Mg3Ag2Ga4Al2 (P-3m1)

The starting structure is a calculated one from the Alexandria database (agm004488278).

Structure relaxed by r2SCAN in our DFT code. Relaxed separately: PBEsol (our DFT code) and the machine-learned potential MACE-MPA-0.

Computing times, on virtual CPUs of a shared AMD EPYC server
Method | k-points | One run
r2SCAN (our DFT code) | 8×8×3 | 38 s on 1 CPU
r2SCAN (VASP) | 8×8×3 | not given
PBEsol (our DFT code) | 8×8×3 | 25 s on 1 CPU
r2SCAN+D4 (VASP) | 8×8×3 | not given
HSE06 (our DFT code) | 8×8×3 | 42 s on 8 CPUs
MACE-MPA-0 | n/a | under 1 s on 1 CPU
One run is the wall time to compute the 11-atom cell from scratch, at fixed geometry with those k-points, plus any analysis of its bands, orbitals and charges, which differs between methods.

The density of states is a broadened average over interpolated bands, and can be 20% or more from the value at the Fermi level itself.

The crystal is trigonal (P-3m1). Its primitive cell in JSON:
{"lattice_angstrom": [[2.1891, -3.7917, 0.0], [2.1891, 3.7917, 0.0], [0.0, 0.0, 12.4331]], "species": ["Mg", "Mg", "Mg", "Al", "Al", "Ga", "Ga", "Ga", "Ga", "Ag", "Ag"], "fractional": [[0.0, 0.0, 0.0], [0.0, 0.0, 0.2587], [0.0, 0.0, 0.7413], [0.6667, 0.3333, 0.573], [0.3333, 0.6667, 0.427], [0.6667, 0.3333, 0.3629], [0.3333, 0.6667, 0.6371], [0.6667, 0.3333, 0.8954], [0.3333, 0.6667, 0.1046], [0.6667, 0.3333, 0.1422], [0.3333, 0.6667, 0.8578]]}

At 0 K, PBEsol finds a vibration that is very soft or unstable.

Method | Formation energy (eV/atom) | Volume per atom (Å³) | Density of states within 0.4 eV of E_F (states/eV per atom) | Highest phonon at Γ (cm⁻¹)
r2SCAN | −0.080 | 18.76 | 0.25 | n/a
PBEsol | −0.096 | 18.56 | 0.28 | 249
MACE-MPA-0 | −0.085 | 19.33 | n/a | 212

It has no band gap in r2SCAN. It has none in HSE06 either. r2SCAN+D4 in our DFT code has no result, as its dispersion term jumps near this geometry.